Relaxed structures: Ti2V3Si4

Films of Ti2V3Si4 were cut with (010) or (100) faces. Each has the bulk's composition, and bare surfaces. Indices refer to the conventional cell of the ordered crystal (P21/c). The in-plane lattice was held at the bulk's, and all atoms relaxed.

Ti2V3Si4 (P21/c), relaxed in PBEsol:
{"group": "P2_1/c", "cell": {"a": 6.414, "b": 6.407, "c": 6.287, "beta": 109.8}, "sites": [["Si", "4e", 0.0116, 0.6302, 0.1342], ["Si", "4e", 0.4227, 0.0354, 0.1475], ["Ti", "4e", 0.3131, 0.6692, 0.9426], ["V", "2a", 0, 0, 0], ["V", "4e", 0.2476, 0.1761, 0.7544]]}

The (010) surface of Ti2V3Si4 (P21/c), 12.8 Å film, relaxed in r2SCAN:
36
Lattice="6.316 0.004 0 -2.1791 6.0638 0 0 0 24.8667" pbc="T T F"
V 1.231 1.278 6.56
Si 5.386 0.102 6.736
Ti -1.178 4.34 6.786
Si 3.263 2.485 7.132
Si 1.044 3.472 7.637
V 0.882 6.048 7.666
Si 0.73 0.096 8.514
Ti 5.255 1.953 8.729
V 3.082 4.543 8.726
V -0.08 4.537 9.647
Ti 2.142 1.922 9.666
Si 3.977 0.053 9.974
Si 4.134 3.505 10.591
V 6.295 0.006 10.862
Si 0.017 2.56 11.048
Si 0.148 5.992 11.627
Ti 2.018 4.165 11.911
V 4.224 1.491 11.95
V 1.066 1.489 12.916
Ti -1.14 4.163 12.955
Si 3.306 5.994 13.239
Si 3.175 2.562 13.819
V 3.137 0.004 14.004
Si 0.976 3.503 14.276
Si 0.819 0.051 14.892
Ti 5.3 1.924 15.2
V 3.078 4.539 15.22
Ti 2.097 1.951 16.138
V -0.076 4.541 16.141
Si 3.888 0.098 16.352
Si 4.202 3.474 17.23
V 4.04 6.05 17.201
Si 0.105 2.483 17.734
Si 2.228 0.1 18.131
Ti 1.98 4.342 18.08
V 4.389 1.28 18.307

The (010) surface of Ti2V3Si4 (P21/c), 12.8 Å film, relaxed in PBEsol:
36
Lattice="6.287 -0.0002 0 -2.1731 6.0351 0 0 0 24.8667" pbc="T T F"
V 1.219 1.262 6.58
Si 5.342 0.093 6.757
Ti -1.166 4.344 6.809
Si 3.254 2.464 7.167
Si 1.033 3.449 7.659
V 0.865 6.017 7.682
Si 0.723 0.101 8.545
Ti 5.232 1.947 8.745
V 3.065 4.508 8.738
Ti 2.133 1.912 9.683
V -0.078 4.512 9.654
Si 3.966 0.056 9.977
Si 4.111 3.491 10.603
V 6.266 0.001 10.873
Si 0.024 2.544 11.053
Si 0.141 5.955 11.633
V 4.207 1.482 11.95
Ti 2.007 4.141 11.91
V 1.063 1.482 12.917
Ti -1.137 4.141 12.957
Si 3.284 5.955 13.234
Si 3.167 2.544 13.814
V 3.122 0.001 13.993
Si 0.968 3.491 14.263
Si 0.822 0.056 14.89
Ti 5.277 1.912 15.184
V 3.065 4.512 15.212
Ti 2.088 1.947 16.122
V -0.079 4.508 16.129
Si 3.866 0.101 16.322
Si 4.176 3.449 17.207
V 4.008 6.017 17.184
Si 0.111 2.464 17.7
Si 2.198 0.093 18.109
Ti 1.978 4.344 18.058
V 4.363 1.262 18.287

The (100) surface of Ti2V3Si4 (P21/c), 12.1 Å film, relaxed in r2SCAN:
36
Lattice="6.4361 0 0 0 6.316 0 0 0 24.1376" pbc="T T F"
Si 3.329 1.039 6.502
Si 6.325 4.197 6.502
Ti 1.079 2.061 7.257
Ti 2.139 5.219 7.257
V 4.366 3.04 7.488
V 5.289 6.198 7.488
Si 0.794 0.158 8.961
Si 5.578 1.781 9.047
Si 2.424 3.316 8.961
Si 4.076 4.939 9.047
V 3.2 0.957 9.092
V 0.018 4.115 9.092
V 1.132 2.051 10.522
V 2.086 5.209 10.522
Ti 4.323 3.078 10.902
Ti 5.331 6.236 10.902
Si 2.985 0.981 11.616
Si 0.233 4.139 11.616
Si 6.203 1.944 12.521
Si 3.451 5.102 12.521
Ti 2.113 3.005 13.235
Ti 1.105 6.163 13.235
V 4.35 0.874 13.616
V 5.304 4.032 13.616
V 6.418 1.968 15.046
V 3.236 5.126 15.046
Si 2.36 1.144 15.09
Si 0.858 4.302 15.09
Si 4.012 2.768 15.176
Si 5.643 5.926 15.176
V 2.07 3.043 16.65
V 1.148 6.201 16.65
Ti 4.297 0.864 16.88
Ti 5.357 4.022 16.88
Si 0.111 1.886 17.636
Si 3.107 5.044 17.636

The (100) surface of Ti2V3Si4 (P21/c), 12.1 Å film, relaxed in PBEsol:
36
Lattice="6.4071 0 0 0 6.287 0 0 0 24.1376" pbc="T T F"
Si 3.308 1.053 6.53
Si 6.303 4.196 6.53
Ti 1.056 2.06 7.282
Ti 2.148 5.203 7.282
V 4.359 3.045 7.505
V 5.252 6.188 7.505
Si 0.793 0.153 8.97
Si 2.41 3.296 8.97
V 3.186 0.954 9.102
Si 5.546 1.781 9.075
V 0.018 4.098 9.102
Si 4.065 4.925 9.075
V 1.123 2.041 10.531
V 2.08 5.185 10.531
Ti 4.298 3.07 10.912
Ti 5.312 6.214 10.912
Si 2.972 0.983 11.613
Si 0.231 4.126 11.613
Si 6.176 1.929 12.524
Si 3.435 5.072 12.524
Ti 2.109 2.985 13.226
Ti 1.095 6.128 13.226
V 4.327 0.871 13.607
V 5.284 4.014 13.607
V 6.389 1.957 15.036
V 3.221 5.101 15.036
Si 2.342 1.131 15.063
Si 0.861 4.274 15.063
Si 3.997 2.759 15.168
Si 5.614 5.903 15.168
V 2.048 3.01 16.633
V 1.156 6.154 16.633
Ti 4.26 0.852 16.855
Ti 5.351 3.996 16.855
Si 0.104 1.859 17.607
Si 3.099 5.002 17.607
